Relaxed structures: Mn3Cu4Ge2

In Mn3Cu4Ge2, one Ge atom in 6 was replaced by Si or As. All runs used one cell of 27 atoms, in which the atoms and the lattice relaxed.

Mn3Cu4Ge2 (P-62m), spin-polarized, relaxed in PBEsol:
{"group": "P-62m", "cell": {"a": 6.906, "c": 2.709}, "sites": [["Cu", "1a", 0, 0, 0], ["Cu", "3g", 0, 0.7051, 0.5], ["Ge", "2d", "1/3", "2/3", 0.5], ["Mn", "3f", 0, 0.3663, 0]]}

Mn3Cu4Ge2 (P-62m), spin-polarized, relaxed in r2SCAN:
{"group": "P-62m", "cell": {"a": 6.974, "c": 2.838}, "sites": [["Cu", "1a", 0, 0, 0], ["Cu", "3g", 0, 0.7074, 0.5], ["Ge", "2d", "1/3", "2/3", 0.5], ["Mn", "3f", 0, 0.3656, 0]]}

Si substituting for Ge in Mn3Cu4Ge2 (P-62m), 1 in 6, spin-polarized, relaxed in PBEsol:
{"group": "P-6", "cell": {"a": 6.881, "c": 8.106}, "sites": [["Cu", "1b", 0, 0, 0.5], ["Cu", "2g", 0, 0, 0.1643], ["Cu", "3j", 0.3004, 0.0045, 0], ["Cu", "6l", 0.001, 0.2945, 0.3329], ["Ge", "1c", "1/3", "2/3", 0], ["Ge", "2h", "1/3", "2/3", 0.3321], ["Ge", "2i", "2/3", "1/3", 0.3304], ["Mn", "3k", 0.3681, 0.3671, 0.5], ["Mn", "6l", 0.3699, 0.366, 0.1643], ["Si", "1e", "2/3", "1/3", 0]]}

Si substituting for Ge in Mn3Cu4Ge2 (P-62m), 1 in 6, spin-polarized, relaxed in r2SCAN:
{"group": "P-6", "cell": {"a": 6.949, "c": 8.488}, "sites": [["Cu", "1b", 0, 0, 0.5], ["Cu", "2g", 0, 0, 0.1619], ["Cu", "3j", 0.3014, 0.0063, 0], ["Cu", "6l", 0.0009, 0.2915, 0.3323], ["Ge", "1c", "1/3", "2/3", 0], ["Ge", "2h", "1/3", "2/3", 0.3319], ["Ge", "2i", "2/3", "1/3", 0.3302], ["Mn", "3k", 0.3681, 0.3669, 0.5], ["Mn", "6l", 0.3685, 0.3652, 0.1648], ["Si", "1e", "2/3", "1/3", 0]]}

As substituting for Ge in Mn3Cu4Ge2 (P-62m), 1 in 6, spin-polarized, relaxed in PBEsol:
{"group": "P-6", "cell": {"a": 6.912, "c": 8.167}, "sites": [["As", "1e", "2/3", "1/3", 0], ["Cu", "1b", 0, 0, 0.5], ["Cu", "2g", 0, 0, 0.1684], ["Cu", "3j", 0.0024, 0.2938, 0], ["Cu", "6l", 0.2956, 0.0006, 0.3333], ["Ge", "1c", "1/3", "2/3", 0], ["Ge", "2h", "1/3", "2/3", 0.333], ["Ge", "2i", "2/3", "1/3", 0.3371], ["Mn", "3k", 0.0025, 0.6357, 0.5], ["Mn", "6l", 0.0001, 0.6329, 0.1667]]}

As substituting for Ge in Mn3Cu4Ge2 (P-62m), 1 in 6, spin-polarized, relaxed in r2SCAN:
{"group": "P-6", "cell": {"a": 7.001, "c": 8.505}, "sites": [["As", "1e", "2/3", "1/3", 0], ["Cu", "1b", 0, 0, 0.5], ["Cu", "2g", 0, 0, 0.1693], ["Cu", "3j", 0.0034, 0.2913, 0], ["Cu", "6l", 0.2942, 0.0006, 0.3332], ["Ge", "1c", "1/3", "2/3", 0], ["Ge", "2h", "1/3", "2/3", 0.3332], ["Ge", "2i", "2/3", "1/3", 0.3391], ["Mn", "3k", 0.0032, 0.6387, 0.5], ["Mn", "6l", 0.3647, 0.3645, 0.1679]]}
